Relaxed structures: InGaPAs

In InGaPAs, one As atom in 8 was replaced by Si or Se. All runs used one cell of 32 atoms, in which the atoms and the lattice relaxed.

Si substituting for As in InGaPAs (I212121), 1 in 8, relaxed in PBE:
32
Lattice="-0.0052 -8.2484 -0.0005 8.2484 0.0052 -0.0005 -4.1275 -4.1261 11.6938" pbc="T T T"
P 8.149 -8.137 0.003
P 0.109 -4.217 0.004
Ga -0.01 -6.178 1.401
In 4.127 -6.186 1.428
Ga 4.185 -2.073 1.388
In -0.057 -2.055 1.452
As 1.949 -6.294 2.923
As 6.292 -6.06 2.938
Si 6.057 -2.186 2.923
As 2.183 -1.95 2.908
Ga 2.065 -8.253 4.445
In 6.188 -8.3 4.394
In 2.057 -4.116 4.418
Ga 6.17 -4.058 4.458
P 0.101 -8.342 5.842
P 4.026 -8.134 5.841
P 4.216 -4.238 5.855
P -0.107 -4.025 5.85
Ga 0 -10.306 7.235
In 4.11 -10.307 7.253
In 0.001 -6.185 7.273
Ga 4.111 -6.189 7.255
As 1.948 -10.416 8.77
As -1.963 -10.203 8.751
As -2.176 -6.296 8.77
As 2.166 -6.078 8.788
Ga -2.074 -8.258 10.285
In 2.057 -8.254 10.286
In -2.065 -4.119 10.267
Ga 2.063 -4.116 10.304
P -0.122 -8.152 11.685
P 0.096 -4.228 11.69

Si substituting for As in InGaPAs (I212121), 1 in 8, relaxed in r2SCAN:
32
Lattice="-0.0059 -8.1598 0 8.1598 0.0059 0 -4.0828 -4.083 11.5653" pbc="T T T"
P 8.058 -8.043 0.002
P 0.111 -4.175 0.003
Ga -0.009 -6.111 1.391
In 4.081 -6.12 1.413
Ga 4.135 -2.051 1.374
In -0.053 -2.031 1.434
As 1.926 -6.228 2.891
As 6.226 -5.992 2.905
Si 5.99 -2.164 2.891
As 2.162 -1.928 2.878
In 6.123 -8.207 4.349
Ga 2.043 -8.163 4.391
In 2.034 -4.072 4.37
Ga 6.103 -4.019 4.409
P 0.105 -8.256 5.781
P 3.979 -8.043 5.779
P 4.173 -4.198 5.794
P -0.109 -3.979 5.788
Ga 0 -10.196 7.162
In 4.065 -10.197 7.175
In 0.002 -6.119 7.197
Ga 4.066 -6.124 7.183
As 1.925 -10.306 8.674
As -1.941 -10.093 8.653
As -2.154 -6.231 8.674
As 2.144 -6.012 8.695
Ga -2.052 -8.171 10.165
In 2.034 -8.166 10.173
In -2.042 -4.075 10.151
Ga 2.041 -4.072 10.186
P -0.127 -8.064 11.554
P 0.098 -4.186 11.56

Se substituting for As in InGaPAs (I212121), 1 in 8, relaxed in PBE:
32
Lattice="0.0023 -8.3237 0.0097 8.3237 -0.0023 0.0097 -4.147 -4.1744 11.6661" pbc="T T T"
Ga 4.083 -2.073 1.34
Ga 0.017 -6.239 1.399
In 4.144 -6.24 1.424
In 0.077 -2.071 1.363
As 1.972 -6.361 2.926
As 6.349 -6.134 2.901
Se 6.131 -2.202 2.926
As 2.199 -1.983 2.952
In 2.093 -4.188 4.429
Ga 2.094 -8.316 4.453
In 6.262 -8.256 4.49
Ga 6.26 -4.249 4.512
P -0.087 -4.066 5.849
P 0.126 -8.443 5.85
P 4.061 -8.238 5.853
P 4.271 -4.273 5.854
Ga 4.18 -6.256 7.243
Ga 0.008 -10.413 7.253
In 4.176 -10.414 7.284
In 0.013 -6.255 7.268
As 1.981 -10.528 8.764
As -1.961 -10.302 8.765
As -2.179 -6.362 8.754
As 2.206 -6.147 8.754
In 2.096 -8.333 10.245
In -2.071 -4.17 10.241
Ga -2.07 -8.327 10.276
Ga 2.094 -4.178 10.265
P 4.066 -12.383 11.678
P -4.052 -8.446 11.665
P -0.088 -8.236 11.665
P 0.118 -4.27 11.66

Se substituting for As in InGaPAs (I212121), 1 in 8, relaxed in r2SCAN:
32
Lattice="0.0026 -8.2276 0.0095 8.2276 -0.0026 0.0095 -4.0992 -4.1258 11.528" pbc="T T T"
In 0.077 -2.045 1.346
Ga 4.032 -2.047 1.325
Ga 0.016 -6.166 1.389
In 4.1 -6.167 1.408
As 1.949 -6.288 2.891
As 6.28 -6.062 2.872
Se 6.056 -2.18 2.891
As 2.175 -1.957 2.911
Ga 2.071 -8.221 4.394
In 6.192 -8.16 4.437
In 2.07 -4.137 4.375
Ga 6.19 -4.205 4.458
P 0.13 -8.349 5.779
P 4.012 -8.139 5.781
P 4.226 -4.23 5.783
P -0.087 -4.017 5.779
Ga 0.009 -10.293 7.169
In 4.127 -10.294 7.193
In 0.013 -6.183 7.184
Ga 4.131 -6.185 7.162
As 1.957 -10.408 8.66
As -1.938 -10.181 8.656
As -2.156 -6.291 8.651
As 2.182 -6.075 8.655
Ga -2.048 -8.232 10.149
In 2.071 -8.239 10.128
In -2.048 -4.122 10.118
Ga 2.07 -4.128 10.142
P 4.016 -12.235 11.541
P -4.001 -8.351 11.53
P -0.093 -8.136 11.528
P 0.118 -4.222 11.522
